Relaxed structures: ScHfTaO6

In ScHfTaO6, every Sc atom was replaced by Al, Y, La or Lu. Each began in the structure of ScHfTaO6, and the atoms and the lattice relaxed within its symmetry.

AlHfTaO6 (P42nm), relaxed in r2SCAN+D3(BJ)-ATM:
{"group": "P4_2nm", "cell": {"a": 4.651, "c": 9.124}, "sites": [["Al", "2a", 0, 0, 0.9997], ["Hf", "2a", 0, 0, 0.3307], ["O", "4c", 0.1863, 0.1863, 0.8391], ["O", "4c", 0.1971, 0.1971, 0.1558], ["O", "4c", 0.2045, 0.2045, 0.5085], ["Ta", "2a", 0, 0, 0.6657]]}

YHfTaO6 (P42nm), relaxed in PBEsol:
{"group": "P4_2nm", "cell": {"a": 4.875, "c": 9.718}, "sites": [["Hf", "2a", 0, 0, 0.3337], ["O", "4c", 0.181, 0.181, 0.5065], ["O", "4c", 0.1985, 0.1985, 0.8152], ["O", "4c", 0.21, 0.21, 0.1792], ["Ta", "2a", 0, 0, 0.6674], ["Y", "2a", 0, 0, 0.0002]]}

YHfTaO6 (P42nm), relaxed in r2SCAN+D3(BJ)-ATM:
{"group": "P4_2nm", "cell": {"a": 4.878, "c": 9.746}, "sites": [["Hf", "2a", 0, 0, 0.3336], ["O", "4c", 0.1804, 0.1804, 0.5066], ["O", "4c", 0.1986, 0.1986, 0.8148], ["O", "4c", 0.2105, 0.2105, 0.1794], ["Ta", "2a", 0, 0, 0.6675], ["Y", "2a", 0, 0, 0.0003]]}

LaHfTaO6 (P42nm), relaxed in PBEsol:
{"group": "P4_2nm", "cell": {"a": 4.965, "c": 9.981}, "sites": [["Hf", "2a", 0, 0, 0.3337], ["La", "2a", 0, 0, 0.0006], ["O", "4c", 0.1722, 0.1722, 0.506], ["O", "4c", 0.2045, 0.2045, 0.8051], ["O", "4c", 0.2167, 0.2167, 0.1893], ["Ta", "2a", 0, 0, 0.668]]}

LaHfTaO6 (P42nm), relaxed in r2SCAN+D3(BJ)-ATM:
{"group": "P4_2nm", "cell": {"a": 4.973, "c": 10.01}, "sites": [["Hf", "2a", 0, 0, 0.3335], ["La", "2a", 0, 0, 0.0007], ["O", "4c", 0.1714, 0.1714, 0.5061], ["O", "4c", 0.205, 0.205, 0.8044], ["O", "4c", 0.2176, 0.2176, 0.1898], ["Ta", "2a", 0, 0, 0.6682]]}

LuHfTaO6 (P42nm), relaxed in PBEsol:
{"group": "P4_2nm", "cell": {"a": 4.851, "c": 9.627}, "sites": [["Hf", "2a", 0, 0, 0.3336], ["Lu", "2a", 0, 0, 0.0002], ["O", "4c", 0.1839, 0.1839, 0.5067], ["O", "4c", 0.1972, 0.1972, 0.8183], ["O", "4c", 0.2085, 0.2085, 0.176], ["Ta", "2a", 0, 0, 0.6673]]}

LuHfTaO6 (P42nm), relaxed in r2SCAN+D3(BJ)-ATM:
{"group": "P4_2nm", "cell": {"a": 4.85, "c": 9.65}, "sites": [["Hf", "2a", 0, 0, 0.3335], ["Lu", "2a", 0, 0, 0.0003], ["O", "4c", 0.1836, 0.1836, 0.5067], ["O", "4c", 0.1971, 0.1971, 0.8181], ["O", "4c", 0.2088, 0.2088, 0.1761], ["Ta", "2a", 0, 0, 0.6673]]}

AlHfTaO6 (P42nm), held on the lattice of ScHfTaO6, relaxed in r2SCAN:
{"group": "P4_2nm", "cell": {"a": 4.789, "c": 9.481}, "sites": [["Al", "2a", 0, 0, 0.9985], ["Hf", "2a", 0, 0, 0.3293], ["O", "4c", 0.1848, 0.1848, 0.8366], ["O", "4c", 0.1964, 0.1964, 0.1588], ["O", "4c", 0.1985, 0.1985, 0.5103], ["Ta", "2a", 0, 0, 0.6639]]}

AlHfTaO6 (P42nm), held on the lattice of ScHfTaO6, relaxed in PBEsol:
{"group": "P4_2nm", "cell": {"a": 4.781, "c": 9.446}, "sites": [["Al", "2a", 0, 0, 0.9986], ["Hf", "2a", 0, 0, 0.3293], ["O", "4c", 0.1852, 0.1852, 0.8364], ["O", "4c", 0.1965, 0.1965, 0.159], ["O", "4c", 0.1986, 0.1986, 0.5101], ["Ta", "2a", 0, 0, 0.6641]]}

AlHfTaO6 (P42nm), held on the lattice of ScHfTaO6, relaxed in r2SCAN+D3(BJ)-ATM:
{"group": "P4_2nm", "cell": {"a": 4.78, "c": 9.471}, "sites": [["Al", "2a", 0, 0, 0.9986], ["Hf", "2a", 0, 0, 0.3295], ["O", "4c", 0.1848, 0.1848, 0.8366], ["O", "4c", 0.1965, 0.1965, 0.1587], ["O", "4c", 0.1989, 0.1989, 0.5101], ["Ta", "2a", 0, 0, 0.664]]}
